Crystal record: Al8N2P4SbAs (Amm2)

This crystal was built from In4NP2As (Pmm2; itself made from InP by substitution) by replacing In by Al, then replacing 50% of the As by Sb in an ordered pattern.

Structure relaxed by r2SCAN in the program VASP. Relaxed separately: PBEsol (VASP) and the machine-learned potential PET-OMAD-S.

Computing times, on virtual CPUs of a shared Intel Xeon server
Method | k-points | One run
r2SCAN (VASP) | 6×6×4 | not given
r2SCAN (GPAW) | 6×6×4 | 8.1 min on 8 CPUs
PBEsol (VASP) | 6×6×4 | not given
r2SCAN-L (VASP) | 6×6×4 | not given
HSE06 (VASP) | 6×6×4 | not given
PET-OMAD-S | n/a | under 1 s on 1 CPU
One run is the wall time to compute the 16-atom cell from scratch, at fixed geometry with those k-points, plus any analysis of its bands, orbitals and charges, which differs between methods. HSE06 (VASP) takes its exact exchange from every second k-point along each axis.

The formation energy's elemental references include orthorhombic P. The density of states is a broadened average over interpolated bands, and can be 20% or more from the value at the Fermi level itself.

Property | Method and value
Formation energy (eV/atom) | r2SCAN gives −0.680, PBEsol gives −0.544, PET-OMAD-S gives −0.548
Volume per atom (Å³) | r2SCAN gives 18.49, PBEsol gives 18.38, PET-OMAD-S gives 18.32
Bulk modulus (GPa) | PET-OMAD-S gives 87
Density of states within 0.4 eV of E_F (states/eV per atom) | r2SCAN gives 0.04, PBEsol gives 0.08

It has no band gap in r2SCAN. It has none in HSE06 either.

At 0 K, PET-OMAD-S finds no imaginary vibration in a supercell of 64 atoms. Its r2SCAN energy of mixing from Al4NP2As and Al4NP2Sb in the Pmm2 structure is +6 meV/atom.

data_Al8N2P4SbAs
_symmetry_space_group_name_H-M 'Amm2'
_symmetry_Int_Tables_number 38
_cell_length_a 7.645
_cell_length_b 7.465
_cell_length_c 10.37
_cell_angle_alpha 90
_cell_angle_beta 90
_cell_angle_gamma 90
loop_
_atom_site_label
_atom_site_fract_x
_atom_site_fract_y
_atom_site_fract_z
N1 0.5 0 0.8798
N2 0.5 0 0.3801
P1 0.2775 0.2509 0.1268
Sb1 0 0 0.8784
As1 0 0 0.3775
Al1 0.3042 0 0.9935
Al2 0.2936 0 0.4873
Al3 0.5 0.2532 0.2864
Al4 0 0.2365 0.2214